Relaxed structures: LiTlGe

In LiTlGe, every Li atom was replaced by Mg, Zn or Au. Each began in the structure of LiTlGe, and the atoms and the lattice relaxed within its symmetry.

ZnTlGe (P63mc), held on the lattice of LiTlGe, relaxed in PBEsol (Quantum ESPRESSO):
{"group": "P6_3mc", "cell": {"a": 4.489, "c": 7.419}, "sites": [["Ge", "2b", "1/3", "2/3", 0.4068], ["Tl", "2b", "1/3", "2/3", 0.0436], ["Zn", "2a", 0, 0, 0.2996]]}
